Relaxed structures from a DFT study of H on O's site in ZrO2 (P42/nmc)

They can include metastable forms and reference structures, such as a clean host or a free molecule. Learned potentials proposed many of the starting structures, and made any amorphous part.

A periodic cell (HO39Zr20, charge -1), relaxed in r2SCAN:
60
Lattice="3.6008 7.2017 -5.2272 3.6008 7.2017 5.2272 7.2017 -3.6008 -5.2272" pbc="T T T"
O 9.877 2.648 -8.079
O 8.107 4.503 -7.583
Zr 9.902 4.528 -6.571
Zr 6.285 4.504 -6.527
O 6.306 2.704 -5.522
O 9.919 2.735 -5.505
O 6.215 6.299 -5.519
O 9.939 6.311 -5.504
O 13.594 9.878 -5.526
O 8.11 0.926 -4.985
O 4.508 4.479 -4.984
O 8.086 4.522 -4.976
O 8.082 8.092 -4.96
O 11.742 8.114 -4.966
Zr 8.092 -1.062 -4.022
Zr 4.466 6.462 -4.023
Zr 4.502 2.731 -3.935
Zr 8.116 2.673 -3.936
Zr 8.084 6.289 -3.897
Zr 11.7 6.312 -3.922
Zr 8.096 9.901 -3.922
Zr 11.719 9.915 -3.92
O 6.296 -0.862 -2.853
O 2.699 2.676 -2.908
O 6.31 2.695 -2.915
O 9.914 2.717 -2.905
O 6.308 6.294 -2.864
O 9.891 6.279 -2.898
O 6.332 9.91 -2.868
O 9.911 9.905 -2.908
O 4.514 8.103 -2.398
O 11.693 8.075 -2.372
O 8.122 11.714 -2.374
O 4.531 0.908 -2.35
O 8.128 0.943 -2.35
O 4.491 4.446 -2.349
O 8.084 4.496 -2.347
O 8.123 8.096 -2.347
Zr 2.758 0.914 -1.312
Zr 6.344 0.902 -1.342
Zr 2.689 4.539 -1.318
Zr 6.276 4.505 -1.343
Zr 9.871 4.489 -1.291
Zr 6.328 8.08 -1.336
Zr 9.936 8.107 -1.3
Zr 6.322 11.659 -1.33
O 2.635 2.712 -0.296
O 6.299 2.703 -0.293
O 6.282 6.295 -0.275
O 10.021 6.31 -0.293
O 6.302 9.876 -0.278
H 1.14 0.902 0.225
O 4.467 4.499 0.261
O 8.108 4.51 0.257
O 4.51 8.106 0.288
O 8.129 8.078 0.254
Zr 4.506 6.303 1.303
Zr 8.125 6.308 1.324
O 6.326 6.313 2.33
O 4.51 8.092 2.992

A periodic cell (HO39Zr20, charge -1), relaxed in r2SCAN:
60
Lattice="3.6008 7.2017 -5.2272 3.6008 7.2017 5.2272 7.2017 -3.6008 -5.2272" pbc="T T T"
O 9.823 2.708 -8.07
O 7.949 4.458 -7.616
Zr 9.814 4.548 -6.656
Zr 6.197 4.471 -6.388
O 9.648 6.357 -5.764
O 6.304 2.566 -5.455
O 9.836 2.813 -5.439
O 6.185 6.385 -5.441
O 13.802 9.735 -5.368
O 8.123 0.937 -4.982
O 7.968 4.504 -5
O 11.619 8.037 -5.004
O 8.025 8.208 -5.03
O 4.816 4.388 -4.65
Zr 8.036 -0.913 -4.02
Zr 4.563 2.48 -4.029
Zr 8.149 6.357 -4.034
Zr 8.074 2.726 -3.916
Zr 11.678 9.882 -3.937
Zr 11.872 6.309 -3.827
Zr 4.518 6.185 -3.741
Zr 8.088 9.922 -3.748
O 6.227 -1.299 -3.178
O 9.954 6.545 -3.146
O 9.899 2.559 -2.827
O 2.867 2.677 -2.814
O 6.254 2.781 -2.797
O 6.411 6.32 -2.824
O 6.187 9.789 -2.84
O 9.942 9.778 -2.832
O 7.897 0.657 -2.498
O 8.264 4.643 -2.52
O 4.565 0.771 -2.445
O 11.809 8.038 -2.38
O 8.093 8.132 -2.364
O 4.495 7.959 -2.344
O 4.541 4.761 -2.058
O 8.023 11.437 -2.082
Zr 2.788 0.891 -1.352
Zr 6.529 4.488 -1.391
Zr 9.967 7.99 -1.402
Zr 6.042 11.685 -1.378
Zr 9.859 4.22 -1.261
Zr 6.289 8.067 -1.347
Zr 6.321 1.148 -1.204
Zr 2.717 4.533 -1.172
O 10.222 6.154 -0.527
O 2.445 2.594 -0.292
O 6.195 6.223 -0.172
O 6.383 9.887 -0.196
O 6.086 2.889 -0.086
O 8.199 4.501 0.183
O 8.155 7.89 0.171
O 4.463 8.196 0.233
H 0.815 0.793 0.4
O 4.092 4.503 0.557
Zr 4.43 6.405 1.246
Zr 7.93 6.192 1.374
O 6.165 6.239 2.431
O 4.476 8.115 2.882

A periodic cell (HO39Zr20, charge -3), relaxed in r2SCAN:
60
Lattice="3.6008 7.2017 -5.2272 3.6008 7.2017 5.2272 7.2017 -3.6008 -5.2272" pbc="T T T"
O 9.915 2.579 -8.138
O 8.121 4.377 -7.558
Zr 9.92 4.489 -6.589
Zr 6.264 4.481 -6.546
O 6.184 6.276 -5.551
O 13.619 9.895 -5.579
O 6.291 2.657 -5.527
O 9.923 2.685 -5.544
O 9.976 6.259 -5.511
O 8.094 0.844 -5.046
O 4.501 4.467 -4.952
O 8.072 4.481 -4.963
O 11.757 8.109 -4.969
O 8.179 8.008 -4.943
Zr 8.1 -1.237 -4.124
Zr 4.488 6.542 -4.082
Zr 11.685 6.311 -3.995
Zr 8.097 2.594 -3.937
Zr 4.454 2.753 -3.899
Zr 8.053 6.229 -3.875
Zr 8.045 9.849 -3.929
Zr 11.708 9.912 -3.923
O 9.9 2.522 -2.99
O 2.609 2.621 -2.876
O 6.288 2.659 -2.942
O 6.275 6.16 -2.897
O 9.921 6.244 -2.884
O 9.902 9.837 -2.916
O 6.283 -0.926 -2.845
O 6.288 9.881 -2.839
O 4.506 8.024 -2.397
O 11.685 8.067 -2.396
O 4.476 0.862 -2.341
O 8.066 0.969 -2.331
O 4.47 4.272 -2.264
O 8.119 4.442 -2.34
O 8.091 8.031 -2.337
O 8.101 11.607 -2.336
Zr 6.268 11.683 -1.37
Zr 2.62 0.937 -1.263
Zr 6.268 0.859 -1.345
Zr 2.667 4.495 -1.329
Zr 6.294 4.466 -1.316
Zr 9.962 4.549 -1.271
Zr 6.305 8.116 -1.312
Zr 9.943 8.094 -1.321
H 0.886 1.332 -0.421
O 6.316 2.642 -0.314
O 6.261 6.298 -0.325
O 6.24 9.898 -0.269
O 2.869 2.732 -0.235
O 9.708 6.363 -0.249
O 4.509 8.082 0.229
O 4.581 4.466 0.304
O 8.018 4.477 0.272
O 7.984 8.13 0.294
Zr 4.54 6.275 1.278
Zr 8.138 6.32 1.307
O 6.34 6.12 2.296
O 4.493 7.822 2.809

A periodic cell (HO39Zr20, charge +3), relaxed in r2SCAN:
60
Lattice="3.6008 7.2017 -5.2272 3.6008 7.2017 5.2272 7.2017 -3.6008 -5.2272" pbc="T T T"
O 9.817 2.673 -8.042
O 8.021 4.509 -7.631
Zr 9.865 4.545 -6.594
Zr 6.23 4.64 -6.472
H 7.781 -1.1 -6.073
O 6.949 -1.231 -5.546
O 6.292 2.757 -5.533
O 9.85 2.763 -5.492
O 9.972 6.342 -5.5
O 5.985 6.496 -5.408
O 13.766 9.993 -5.445
O 8.008 4.65 -5.056
O 8.103 8.134 -5.057
O 8.057 0.986 -4.96
O 4.488 4.405 -4.958
O 11.869 8.135 -4.941
Zr 4.515 2.533 -4.002
Zr 8.022 2.82 -4.01
Zr 11.702 6.283 -3.914
Zr 8.075 6.386 -3.905
Zr 8.093 9.88 -3.885
Zr 11.696 9.939 -3.942
Zr 4.445 6.116 -3.806
Zr 8.131 -0.683 -3.727
O 6.259 -0.923 -2.908
O 2.75 2.669 -2.865
O 6.257 2.671 -2.889
O 9.834 2.706 -2.883
O 9.822 6.277 -2.855
O 9.907 9.783 -2.889
O 6.298 6.285 -2.817
O 6.337 9.96 -2.773
O 4.483 8.099 -2.578
O 7.995 4.459 -2.47
O 4.517 0.86 -2.442
O 8.045 8.118 -2.406
O 8.116 11.733 -2.366
O 8.108 0.875 -2.306
O 4.457 4.567 -2.342
O 11.686 7.949 -2.33
Zr 9.769 4.35 -1.5
Zr 2.757 0.933 -1.434
Zr 6.215 8.028 -1.372
Zr 9.878 8.187 -1.376
Zr 6.284 0.931 -1.309
Zr 2.628 4.513 -1.257
Zr 6.256 4.501 -1.329
Zr 6.363 11.638 -1.227
O 2.411 2.563 -0.187
O 6.348 2.731 -0.249
O 6.241 6.261 -0.197
O 6.381 9.776 -0.237
O 4.349 4.443 0.25
O 8.224 4.541 0.15
O 8.359 7.892 0.179
O 4.479 8.089 0.184
Zr 4.432 6.287 1.273
Zr 8.001 6.219 1.375
O 6.251 6.332 2.408
O 4.477 8.126 2.867

A periodic cell (HO39Zr20, charge +3), relaxed in r2SCAN:
60
Lattice="3.6008 7.2017 -5.2272 3.6008 7.2017 5.2272 7.2017 -3.6008 -5.2272" pbc="T T T"
O 9.819 2.628 -8.017
O 8.062 4.549 -7.602
Zr 6.271 4.505 -6.478
Zr 9.906 4.522 -6.544
O 6.297 2.679 -5.484
O 9.923 2.704 -5.476
O 10.005 6.324 -5.475
O 6.083 6.38 -5.405
O 13.751 10.015 -5.402
O 8.121 0.977 -4.976
O 4.485 4.401 -4.986
O 8.065 4.568 -5.025
O 8.091 8.087 -5.028
O 11.829 8.157 -4.984
Zr 4.514 2.571 -3.952
Zr 8.099 2.781 -3.943
Zr 8.064 6.318 -3.878
Zr 11.716 6.336 -3.949
Zr 11.674 9.918 -3.883
Zr 8.126 -0.707 -3.794
Zr 4.454 6.096 -3.784
Zr 8.121 9.824 -3.837
O 6.296 2.679 -2.865
O 9.838 6.225 -2.868
O 6.306 -0.897 -2.828
O 2.753 2.635 -2.848
O 9.939 2.859 -2.848
O 6.284 6.285 -2.812
O 6.339 9.926 -2.784
O 9.909 9.867 -2.822
O 4.481 8.077 -2.522
O 4.61 0.866 -2.418
O 8.173 0.92 -2.378
O 4.453 4.514 -2.382
O 7.978 4.478 -2.421
O 11.66 7.953 -2.361
O 8.088 8.075 -2.368
O 8.131 11.743 -2.402
H 11.705 5.621 -1.4
Zr 2.916 0.839 -1.336
Zr 6.379 0.905 -1.3
Zr 2.612 4.441 -1.27
Zr 6.225 4.437 -1.308
Zr 9.675 4.451 -1.338
Zr 6.254 8.035 -1.311
Zr 9.893 8.025 -1.271
Zr 6.394 11.68 -1.236
O 2.384 2.515 -0.186
O 6.32 2.676 -0.21
O 6.199 6.209 -0.228
O 10.153 6.167 -0.205
O 6.297 9.847 -0.24
O 4.355 4.348 0.209
O 8.113 4.487 0.209
O 8.135 7.974 0.204
O 4.509 8.074 0.313
Zr 4.461 6.162 1.205
Zr 8.078 6.254 1.371
O 6.248 6.449 2.378
O 4.493 8.388 3.301

A periodic cell (HO39Zr20, charge +3), relaxed in HSE06:
60
Lattice="3.6008 7.2017 -5.2272 3.6008 7.2017 5.2272 7.2017 -3.6008 -5.2272" pbc="T T T"
O 9.848 2.669 -8.005
O 8.134 4.517 -7.591
Zr 6.298 4.422 -6.573
Zr 9.977 4.591 -6.583
H 4.831 6.521 -6.054
O 6.291 2.653 -5.52
O 9.805 2.85 -5.458
O 5.643 6.643 -5.525
O 6.62 -1.074 -5.395
O 9.936 6.348 -5.411
O 13.79 10.03 -5.424
O 7.808 4.719 -5
O 7.964 8.073 -5.037
O 8.103 1.02 -4.912
O 4.545 4.423 -4.907
O 11.829 8.169 -4.926
Zr 4.565 2.58 -3.989
Zr 8.062 2.9 -3.977
Zr 11.753 6.318 -3.922
Zr 8.075 9.876 -3.929
Zr 8.14 -0.67 -3.77
Zr 8.182 6.392 -3.821
Zr 11.672 9.937 -3.849
Zr 4.454 6.09 -3.702
O 2.748 2.709 -2.866
O 6.323 2.761 -2.875
O 9.834 2.793 -2.869
O 6.321 6.349 -2.886
O 9.862 10.07 -2.88
O 6.294 -0.857 -2.801
O 9.934 6.295 -2.801
O 6.364 9.957 -2.797
O 4.503 8.124 -2.54
O 4.585 0.966 -2.427
O 8.068 4.569 -2.399
O 8.164 8.107 -2.368
O 8.131 0.852 -2.292
O 4.474 4.578 -2.254
O 11.669 8.11 -2.315
O 8.092 11.898 -2.276
Zr 2.816 1.08 -1.468
Zr 9.83 4.474 -1.402
Zr 6.324 0.907 -1.297
Zr 6.301 4.481 -1.283
Zr 6.315 8.064 -1.337
Zr 2.622 4.596 -1.197
Zr 9.954 7.959 -1.21
Zr 6.354 11.702 -1.215
O 6.241 6.272 -0.255
O 2.458 2.649 -0.195
O 6.238 2.685 -0.234
O 6.364 9.854 -0.241
O 8.109 4.475 0.209
O 8.193 7.961 0.213
O 4.52 8.132 0.213
O 4.326 4.498 0.334
Zr 4.483 6.329 1.346
Zr 8.096 6.22 1.351
O 6.354 6.353 2.379
O 4.514 8.114 2.913

A periodic cell (HO39Zr20, charge +2, net moment 1 μB), relaxed in HSE06:
60
Lattice="3.6008 7.2017 -5.2272 3.6008 7.2017 5.2272 7.2017 -3.6008 -5.2272" pbc="T T T"
O 9.864 2.659 -8.07
O 8.102 4.52 -7.597
Zr 9.925 4.545 -6.569
Zr 6.287 4.551 -6.521
O 6.303 2.705 -5.527
O 9.878 2.757 -5.502
O 9.958 6.342 -5.491
O 6.061 6.428 -5.469
O 13.756 10.017 -5.46
O 8.106 0.995 -4.957
O 4.498 4.416 -4.958
O 8.021 4.615 -5.014
O 8.079 8.125 -5.021
O 11.825 8.159 -4.958
Zr 4.529 2.586 -3.973
Zr 8.078 2.825 -3.973
Zr 11.73 6.321 -3.928
Zr 8.099 6.377 -3.911
Zr 8.121 9.886 -3.893
Zr 11.688 9.928 -3.894
Zr 8.125 -0.688 -3.814
Zr 4.483 6.099 -3.814
O 6.298 -0.885 -2.861
O 2.742 2.678 -2.888
O 6.304 2.706 -2.897
O 9.864 2.732 -2.887
O 6.309 6.297 -2.865
O 9.882 6.286 -2.888
O 9.905 9.909 -2.875
O 6.341 9.944 -2.845
O 4.501 8.104 -2.495
O 4.55 0.905 -2.409
O 8.058 4.505 -2.408
O 8.109 8.093 -2.369
O 8.127 0.866 -2.337
O 4.482 4.545 -2.339
O 11.688 8.046 -2.345
O 8.119 11.765 -2.347
Zr 2.779 0.918 -1.419
Zr 9.828 4.492 -1.419
Zr 6.317 0.918 -1.31
Zr 2.644 4.51 -1.266
Zr 6.289 4.492 -1.309
Zr 6.283 8.071 -1.344
Zr 9.921 8.061 -1.29
Zr 6.362 11.707 -1.265
O 6.302 2.705 -0.259
O 6.247 6.271 -0.267
O 6.328 9.856 -0.276
O 2.446 2.594 -0.236
O 10.141 6.183 -0.237
H 0.912 0.904 0.217
O 8.124 4.487 0.206
O 8.182 7.998 0.213
O 4.378 4.453 0.268
O 4.502 8.107 0.253
Zr 8.111 6.236 1.316
Zr 4.477 6.29 1.298
O 6.325 6.324 2.337
O 4.503 8.107 2.946

A periodic cell (HO39Zr20, charge +1), relaxed in HSE06:
60
Lattice="3.6008 7.2017 -5.2272 3.6008 7.2017 5.2272 7.2017 -3.6008 -5.2272" pbc="T T T"
O 9.879 2.702 -8.116
O 8.092 4.516 -7.581
Zr 9.91 4.52 -6.554
Zr 6.291 4.529 -6.528
O 6.3 2.702 -5.525
O 9.889 2.725 -5.513
O 9.933 6.325 -5.507
O 6.154 6.361 -5.502
O 13.66 9.952 -5.501
O 8.053 4.56 -4.985
O 8.075 8.112 -4.992
O 11.769 8.132 -4.959
O 8.102 0.948 -4.949
O 4.498 4.455 -4.949
Zr 4.515 2.639 -3.954
Zr 8.088 2.76 -3.952
Zr 8.116 -0.818 -3.891
Zr 4.488 6.219 -3.886
Zr 8.1 6.339 -3.914
Zr 11.722 6.315 -3.917
Zr 8.115 9.888 -3.906
Zr 11.694 9.915 -3.908
O 6.299 -0.912 -2.895
O 2.73 2.682 -2.899
O 6.301 2.702 -2.902
O 9.876 2.719 -2.899
O 6.305 6.316 -2.899
O 9.893 6.288 -2.903
O 6.326 9.899 -2.889
O 9.904 9.904 -2.894
O 4.535 0.895 -2.376
O 8.073 4.506 -2.376
O 4.501 8.102 -2.358
O 8.116 8.09 -2.355
O 8.121 0.851 -2.347
O 4.486 4.55 -2.347
O 11.698 8.072 -2.344
O 8.107 11.734 -2.345
Zr 2.758 0.909 -1.372
Zr 9.845 4.494 -1.37
Zr 6.328 0.905 -1.323
Zr 2.672 4.5 -1.292
Zr 6.279 4.496 -1.322
Zr 6.298 8.081 -1.328
Zr 9.915 8.073 -1.298
Zr 6.332 11.703 -1.29
O 2.546 2.651 -0.276
O 6.302 2.7 -0.281
O 10.051 6.241 -0.272
O 6.27 6.278 -0.283
O 6.319 9.876 -0.289
O 8.128 4.49 0.235
O 8.15 8.042 0.241
O 4.434 4.469 0.267
O 4.5 8.104 0.307
H 0.904 0.879 0.439
Zr 4.487 6.288 1.306
Zr 8.104 6.262 1.31
O 6.312 6.316 2.324
O 4.501 8.102 2.983

A periodic cell (HO39Zr20, net moment 1 μB), relaxed in HSE06:
60
Lattice="3.6008 7.2017 -5.2272 3.6008 7.2017 5.2272 7.2017 -3.6008 -5.2272" pbc="T T T"
O 9.85 2.7 -8.09
O 8.07 4.517 -7.55
Zr 9.881 4.522 -6.557
Zr 6.267 4.518 -6.509
O 6.291 2.699 -5.516
O 9.887 2.73 -5.503
O 6.165 6.332 -5.505
O 9.912 6.314 -5.496
O 13.592 9.91 -5.51
O 8.095 0.934 -4.959
O 4.49 4.468 -4.961
O 8.052 4.538 -4.953
O 8.061 8.103 -4.954
O 11.73 8.119 -4.952
Zr 8.11 -0.945 -3.93
Zr 4.491 2.694 -3.939
Zr 8.087 2.709 -3.936
Zr 4.481 6.344 -3.927
Zr 8.084 6.316 -3.888
Zr 11.701 6.311 -3.912
Zr 8.098 9.892 -3.899
Zr 11.691 9.909 -3.902
O 6.273 -0.907 -2.863
O 2.703 2.681 -2.898
O 6.288 2.705 -2.903
O 9.881 2.716 -2.898
O 6.309 6.296 -2.864
O 9.883 6.279 -2.893
O 6.333 9.912 -2.863
O 9.89 9.904 -2.896
O 4.492 8.099 -2.369
O 4.517 0.904 -2.339
O 8.106 0.875 -2.344
O 4.471 4.528 -2.344
O 8.07 4.491 -2.337
O 8.11 8.086 -2.326
O 11.681 8.074 -2.347
O 8.102 11.736 -2.349
Zr 2.741 0.91 -1.322
Zr 6.326 0.896 -1.323
Zr 2.662 4.526 -1.298
Zr 6.257 4.505 -1.332
Zr 9.838 4.489 -1.317
Zr 6.299 8.078 -1.318
Zr 9.915 8.087 -1.284
Zr 6.314 11.68 -1.302
O 2.571 2.686 -0.287
O 6.288 2.701 -0.287
O 6.263 6.282 -0.273
O 9.993 6.279 -0.274
O 6.29 9.877 -0.279
H 0.836 0.901 0.331
O 4.439 4.478 0.273
O 8.121 4.497 0.277
O 4.496 8.102 0.314
O 8.112 8.069 0.272
Zr 4.487 6.287 1.315
Zr 8.102 6.285 1.334
O 6.3 6.329 2.332
O 4.488 8.105 3.008

A periodic cell (HO39Zr20, charge -1), relaxed in HSE06:
60
Lattice="3.6008 7.2017 -5.2272 3.6008 7.2017 5.2272 7.2017 -3.6008 -5.2272" pbc="T T T"
O 9.899 2.627 -8.109
O 8.125 4.505 -7.559
Zr 9.916 4.522 -6.554
Zr 6.293 4.499 -6.517
O 13.598 9.902 -5.555
O 6.31 2.7 -5.522
O 9.914 2.726 -5.527
O 6.236 6.293 -5.519
O 9.95 6.307 -5.525
O 8.106 0.904 -4.952
O 8.09 4.517 -4.957
O 4.512 4.496 -4.945
O 8.1 8.092 -4.939
O 11.754 8.115 -4.929
H 7.031 -2.701 -4.406
Zr 8.134 -1.113 -4.059
Zr 4.507 6.508 -4.056
Zr 4.488 2.739 -3.911
Zr 8.11 2.653 -3.925
Zr 8.064 6.287 -3.91
Zr 11.687 6.315 -3.921
Zr 8.098 9.888 -3.913
Zr 11.73 9.914 -3.907
O 6.329 -0.836 -2.879
O 2.674 2.653 -2.921
O 6.304 2.706 -2.923
O 9.922 2.764 -2.934
O 6.281 6.301 -2.891
O 9.878 6.271 -2.919
O 6.306 9.92 -2.893
O 9.915 9.907 -2.901
O 4.526 8.102 -2.374
O 4.533 0.901 -2.332
O 8.137 1.058 -2.282
O 4.48 4.353 -2.281
O 8.061 4.515 -2.337
O 8.114 8.105 -2.329
O 11.684 8.071 -2.343
O 8.116 11.714 -2.341
Zr 2.711 0.913 -1.291
Zr 6.331 0.902 -1.345
Zr 2.684 4.534 -1.315
Zr 6.255 4.482 -1.319
Zr 9.827 4.492 -1.323
Zr 6.328 8.078 -1.317
Zr 9.924 8.11 -1.291
Zr 6.321 11.671 -1.311
O 2.64 2.711 -0.297
O 6.302 2.7 -0.284
O 6.272 6.29 -0.294
O 10.002 6.297 -0.323
O 6.313 9.882 -0.296
O 4.474 4.494 0.299
O 8.121 4.51 0.277
O 4.512 8.103 0.306
O 8.124 8.079 0.273
Zr 4.521 6.296 1.308
Zr 8.146 6.32 1.345
O 6.326 6.302 2.323
O 4.489 8.094 3.02

A periodic cell (HO39Zr20, charge -2, net moment 1 μB), relaxed in HSE06:
60
Lattice="3.6008 7.2017 -5.2272 3.6008 7.2017 5.2272 7.2017 -3.6008 -5.2272" pbc="T T T"
O 9.892 2.62 -8.108
O 8.114 4.494 -7.549
Zr 9.904 4.503 -6.559
Zr 6.282 4.502 -6.518
O 13.554 9.9 -5.551
O 6.351 2.7 -5.535
O 9.943 2.71 -5.528
O 6.297 6.301 -5.504
O 10.004 6.286 -5.541
O 8.142 0.88 -4.974
O 4.541 4.506 -4.945
O 8.127 4.509 -4.941
O 8.182 8.064 -4.936
O 11.761 8.106 -4.923
H 6.966 -2.694 -4.391
Zr 8.132 -1.18 -4.099
Zr 4.507 6.564 -4.077
Zr 8.111 2.632 -3.926
Zr 4.471 2.765 -3.89
Zr 8.027 6.273 -3.888
Zr 11.665 6.302 -3.939
Zr 8.062 9.865 -3.933
Zr 11.716 9.914 -3.916
O 6.313 -0.832 -2.882
O 2.649 2.677 -2.909
O 6.305 2.716 -2.943
O 9.925 2.756 -2.941
O 6.262 6.252 -2.868
O 9.875 6.283 -2.924
O 9.891 9.906 -2.911
O 6.305 9.962 -2.874
O 4.514 8.096 -2.353
O 4.517 0.927 -2.328
O 8.123 1.089 -2.276
O 8.079 4.517 -2.317
O 8.086 8.094 -2.332
O 11.665 8.079 -2.344
O 8.114 11.748 -2.321
O 4.474 4.31 -2.247
Zr 2.661 0.911 -1.297
Zr 6.308 0.889 -1.342
Zr 2.663 4.523 -1.323
Zr 6.272 4.487 -1.308
Zr 9.888 4.501 -1.307
Zr 6.299 8.091 -1.303
Zr 9.896 8.119 -1.302
Zr 6.299 11.674 -1.318
O 2.756 2.699 -0.278
O 6.333 2.689 -0.301
O 6.305 6.306 -0.286
O 9.892 6.326 -0.314
O 6.317 9.894 -0.285
O 4.535 4.497 0.322
O 8.094 4.51 0.298
O 4.544 8.094 0.277
O 8.119 8.122 0.283
Zr 4.53 6.295 1.312
Zr 8.154 6.336 1.324
O 6.332 6.306 2.334
O 4.49 8.086 2.907

A periodic cell (HO39Zr20, charge -3), relaxed in HSE06:
60
Lattice="3.6008 7.2017 -5.2272 3.6008 7.2017 5.2272 7.2017 -3.6008 -5.2272" pbc="T T T"
O 9.908 2.606 -8.119
O 8.119 4.452 -7.542
Zr 6.285 4.491 -6.533
Zr 9.905 4.493 -6.548
O 10.117 6.286 -5.609
O 13.553 9.934 -5.556
O 6.381 2.706 -5.549
O 9.949 2.701 -5.529
O 6.303 6.279 -5.492
O 8.155 0.873 -4.968
O 8.3 8.034 -4.992
O 4.525 4.509 -4.908
O 8.159 4.537 -4.933
O 11.839 8.105 -4.896
H 6.966 -2.679 -4.364
Zr 8.161 -1.194 -4.127
Zr 4.513 6.599 -4.098
Zr 11.641 6.288 -3.96
Zr 8.119 2.646 -3.918
Zr 4.436 2.769 -3.858
Zr 7.928 6.308 -3.864
Zr 7.973 9.789 -3.937
Zr 11.689 9.919 -3.919
O 6.3 2.715 -2.963
O 9.934 2.755 -2.952
O 9.856 6.304 -2.961
O 6.312 -0.813 -2.918
O 2.612 2.7 -2.893
O 9.849 9.889 -2.921
O 6.195 6.156 -2.822
O 6.27 10.041 -2.827
O 4.491 0.945 -2.355
O 4.506 8.105 -2.357
O 8.038 8.074 -2.354
O 8.125 1.138 -2.258
O 8.084 4.512 -2.308
O 11.642 8.106 -2.339
O 8.11 11.787 -2.275
O 4.464 4.24 -2.192
Zr 6.286 0.891 -1.38
Zr 2.64 4.531 -1.34
Zr 6.286 4.475 -1.285
Zr 9.943 4.512 -1.327
Zr 6.256 8.097 -1.293
Zr 9.873 8.132 -1.319
Zr 6.285 11.687 -1.289
Zr 2.609 0.915 -1.24
O 2.807 2.722 -0.268
O 6.422 2.669 -0.319
O 6.313 6.319 -0.272
O 9.878 6.337 -0.339
O 6.329 9.876 -0.27
O 8.077 4.528 0.317
O 4.55 8.07 0.255
O 8.137 8.138 0.264
O 4.578 4.472 0.363
Zr 4.55 6.268 1.322
Zr 8.155 6.361 1.304
O 6.35 6.281 2.348
O 4.499 8.07 2.831

A periodic cell (HO39Zr20, net moment 1 μB), relaxed in HSE06:
60
Lattice="3.6008 7.2017 -5.2272 3.6008 7.2017 5.2272 7.2017 -3.6008 -5.2272" pbc="T T T"
O 9.866 2.694 -8.123
O 8.081 4.494 -7.566
Zr 9.892 4.535 -6.56
Zr 6.281 4.518 -6.522
O 6.288 2.701 -5.528
O 9.91 2.73 -5.523
O 6.179 6.328 -5.513
O 9.924 6.322 -5.496
O 13.629 9.917 -5.523
O 8.104 0.943 -4.999
O 4.501 4.463 -4.95
O 8.071 4.533 -4.97
O 8.069 8.102 -4.96
O 11.754 8.119 -4.97
Zr 8.113 -0.994 -3.966
Zr 8.102 2.693 -3.952
Zr 4.505 2.67 -3.941
Zr 4.482 6.277 -3.913
Zr 8.105 6.312 -3.898
Zr 11.719 6.313 -3.92
Zr 8.088 9.891 -3.907
Zr 11.682 9.91 -3.916
O 2.715 2.695 -2.898
O 6.301 2.715 -2.916
O 9.895 2.736 -2.918
O 6.307 6.303 -2.898
O 9.905 6.279 -2.901
O 9.889 9.899 -2.907
O 6.27 -0.901 -2.846
O 6.353 9.904 -2.84
O 8.122 0.906 -2.358
O 4.499 8.094 -2.376
O 11.691 8.087 -2.37
O 4.532 0.926 -2.35
O 8.078 4.516 -2.348
O 4.485 4.551 -2.347
O 8.121 8.064 -2.333
O 8.111 11.749 -2.347
Zr 2.76 0.909 -1.329
Zr 6.347 0.897 -1.338
Zr 2.664 4.523 -1.301
Zr 6.277 4.503 -1.331
Zr 9.849 4.488 -1.338
Zr 6.31 8.088 -1.334
Zr 9.931 8.085 -1.292
Zr 6.316 11.679 -1.313
O 2.608 2.689 -0.29
O 6.316 2.7 -0.299
O 6.267 6.285 -0.291
O 10.008 6.272 -0.284
O 6.31 9.876 -0.275
H 0.907 0.858 0.311
O 4.458 4.478 0.273
O 8.13 4.498 0.263
O 4.503 8.108 0.306
O 8.132 8.06 0.265
Zr 4.505 6.291 1.303
Zr 8.12 6.28 1.325
O 6.322 6.329 2.321
O 4.509 8.109 3.002

A periodic cell (HO39Zr20, charge -1, net moment 2 μB), relaxed in HSE06:
60
Lattice="3.6008 7.2017 -5.2272 3.6008 7.2017 5.2272 7.2017 -3.6008 -5.2272" pbc="T T T"
O 9.864 2.682 -8.085
O 8.088 4.516 -7.551
Zr 6.28 4.517 -6.511
Zr 9.879 4.509 -6.534
O 6.303 2.699 -5.528
O 9.901 2.703 -5.505
O 6.28 6.332 -5.501
O 9.936 6.301 -5.503
O 13.527 9.931 -5.508
O 8.092 0.883 -4.971
O 4.511 4.513 -4.972
O 8.094 4.506 -4.946
O 8.124 8.09 -4.945
O 11.726 8.111 -4.938
Zr 8.115 -1.104 -3.968
Zr 4.488 6.483 -3.956
Zr 8.105 2.643 -3.936
Zr 4.499 2.754 -3.937
Zr 8.073 6.296 -3.905
Zr 11.693 6.301 -3.922
Zr 8.094 9.884 -3.917
Zr 11.708 9.92 -3.918
O 6.294 -0.887 -2.857
O 2.698 2.682 -2.906
O 6.3 2.705 -2.927
O 9.909 2.723 -2.908
O 6.314 6.29 -2.86
O 9.888 6.281 -2.895
O 6.337 9.923 -2.856
O 9.903 9.905 -2.906
O 4.525 0.905 -2.333
O 8.123 0.971 -2.316
O 4.482 4.452 -2.322
O 8.082 4.496 -2.332
O 4.502 8.096 -2.333
O 8.119 8.092 -2.324
O 11.691 8.065 -2.341
O 8.116 11.738 -2.343
Zr 2.741 0.907 -1.34
Zr 6.333 0.894 -1.321
Zr 2.685 4.507 -1.305
Zr 6.273 4.506 -1.322
Zr 9.866 4.492 -1.341
Zr 6.327 8.095 -1.308
Zr 9.927 8.083 -1.282
Zr 6.319 11.696 -1.308
O 2.69 2.671 -0.28
O 6.3 2.7 -0.305
O 6.269 6.302 -0.279
O 9.915 6.269 -0.271
O 6.301 9.899 -0.277
H 0.901 0.898 0.047
O 4.478 4.492 0.286
O 8.078 4.509 0.282
O 4.5 8.102 0.288
O 8.107 8.097 0.281
Zr 4.515 6.301 1.304
Zr 8.137 6.304 1.324
O 6.318 6.322 2.33
O 4.503 8.102 2.914
